Crystal record: Li4V3Zn3O12 (F222)

The starting structure is that of Li4Cr3Mn3O12 (F222), with Cr replaced by V, and Mn replaced by Zn.

VASP relaxed the atoms and the lattice in PBE+U, with PBE PAW potentials (Li_sv, O, V_pv, Zn), a 520 eV cutoff, Gaussian smearing of 0.05 eV, U = 3.25 eV on V d and 5×5×5 k-points along the computed cell's own vectors. r2SCAN was run once at that geometry, with no U, from the same starting spins. The spins are collinear and spin–orbit coupling is left out, so no moment has an orbital part. An atom's moment is the part within a sphere round it, so the atoms' moments needn't add up to the cell's. In a test, such moments on V to Ni lay typically 0.2 to 0.4 μB from measured ordered moments.

Computing times, on virtual CPUs of a shared server
Method | k-points | Work | Runs | Total CPU time
PBE+U (VASP) | 5×5×5 | 1 cell of 22 atoms, relaxed | 3 | 63 min
r2SCAN (VASP) | 5×5×5 | 1 cell of 22 atoms, fixed geometry | 1 | 70 min
A total includes any relaxation, mostly from another method's geometry, and further runs for band edges, spin states, other properties or references, whose cells and meshes can differ.

A machine-learned potential finds that the relaxed structure, once disturbed, distorts and gains about 40 meV per atom or more. The PBE+U formation energy is against the pure elements, each relaxed by the same method but with no U on V. It includes the fitted corrections of Wang et al. (2021) that the Materials Project uses: −0.687 eV for each O and −1.700 eV for each V. In a test on known compounds, such values lay typically 0.05 eV per atom from measured enthalpies, and over 0.18 in one case of ten. It doesn't show whether the crystal is stable against other compounds.

Net spin moment of the 22-atom cell: PBE+U gives 1.00 μB, r2SCAN gives 0.99 μB
Formation energy: PBE+U gives −2.139 eV/atom
Volume: PBE+U gives 10.45 Å³ per atom

In PBE+U the state given has parallel spins, and a gap at the computed k-points. Its spins started with sizes of 3 μB on V. The crystal was relaxed from a start with parallel spins. No other order was tried, so the true one is left open. The relaxation kept the symmetry of the atoms and their starting spins. Any distortions of under 0.02 Å were then averaged out.

The crystal is orthorhombic (F222). Its 22-atom cell in fractional coordinates:
a, b, c = 5.753, 5.753, 8.721 Å; α, β, γ = 98.66°, 81.34°, 57.07°
Li 0.1704 0.8296 0.6593
Li 0.8296 0.1704 0.3407
Li 0.5775 0.9225 0.8451
Li 0.9225 0.5775 0.1549
O 0.7653 0.7653 0
O 0.5778 0.8956 0.3237
O 0.6136 0.2624 0.1756
O 0.8956 0.5778 0.6763
O 0.9132 0.2108 0.8244
O 0.2108 0.9132 0.1756
O 0.9377 0.9377 0.5
O 0.0985 0.4281 0.3237
O 0.2347 0.2347 0
O 0.2624 0.6136 0.8244
O 0.4281 0.0985 0.6763
O 0.5623 0.5623 0.5
V 0.0891 0.4108 0.8217
V 0.4108 0.0891 0.1783
V 0.75 0.75 0.5
Zn 0 0 0
Zn 0.3388 0.6612 0.3225
Zn 0.6612 0.3388 0.6775

Spin moments in μB, in the same order of atoms:
PBE+U: 0.00 0.00 0.00 0.00 0.00 0.00 −0.01 0.00 −0.01 −0.01 −0.03 0.00 0.00 −0.01 0.00 −0.03 0.06 0.06 0.96 0.00 0.00 0.00
r2SCAN: 0.00 0.00 0.00 0.00 0.00 −0.01 −0.01 −0.01 −0.01 −0.01 −0.04 −0.01 0.00 −0.01 −0.01 −0.04 0.12 0.12 0.86 0.00 0.00 0.00